Crystal record: CoAgInBi (Pmn21)

The starting structure is that of PtSi (Pnma), with Pt replaced by equal parts of Co and Ag and Si replaced by equal parts of In and Bi in one ordered arrangement.

How was it computed?
VASP relaxed the cell in r2SCAN, with PBE PAW potentials (Co, Ag, In_d, Bi_d), a 450 eV cutoff, Gaussian smearing of 0.1 eV. A copy was also relaxed with PBEsol (VASP) and the machine-learned potential PET-OMat-S.

Computing times, on virtual CPUs of a shared Intel Xeon server
Method | k-points | One run
r2SCAN (VASP) | 12×6×6 | not given
r2SCAN (GPAW) | 12×6×6 | 5.4 min on 8 CPUs
PBEsol (VASP) | 12×6×6 | not given
TM (VASP) | 12×6×6 | not given
PET-OMat-S | n/a | under 1 s on 1 CPU
PBEsol+DMFT (w2dynamics) | 10×6×6 | not given
One run is the wall time to compute the 8-atom cell from scratch, at fixed geometry with those k-points, plus any analysis of its bands, orbitals and charges, which differs between methods. DMFT's k-points and times are for primitive cells, which can have fewer atoms, and one run covers its bands and all the iterations of its loop.

The properties listed below are for a state with no moment on Co. The density of states is a broadened average over interpolated bands, and can be 20% or more from the value at the Fermi level itself.

Where are the atoms?
The crystal is orthorhombic (Pmn21). Its primitive cell in POSCAR format:
CoAgInBi
1.0
3.3178 0 0
0 0 -7.1042
0 6.9537 0
Co Ag In Bi
2 2 2 2
Direct
0 0.192 0.6366
0.5 0.808 0.1366
0.5 0.2479 0.3124
0 0.7521 0.8124
0 0.5194 0.1403
0.5 0.4806 0.6403
0.5 0.1047 0.9107
0 0.8953 0.4107

What does the calculation predict?
Property | r2SCAN | PBEsol | PET-OMat-S
Formation energy (eV/atom) | 0.278 | 0.179 | 0.205
Volume per atom (Å³) | 20.49 | 19.82 | 21.13
Bulk modulus (GPa) | n/a | n/a | 65
Density of states at E_F (states/eV per atom) | 0.54 | 0.57 | n/a

It has no band gap in r2SCAN, and the states at the Fermi level are mainly Co d. Dynamical mean-field theory (PBEsol+DMFT in w2dynamics; U = 7.3 eV and J = 0.88 eV on Co d) describes the paramagnet at 600 K. Such results depend on U and J. The paramagnet is a Fermi liquid. It has a mass enhancement of 1.5 and no large unscreened d moment.

What is known of its stability?
At 0 K, PET-OMat-S finds no imaginary vibration in a supercell of 64 atoms. In r2SCAN it is unstable against its elements.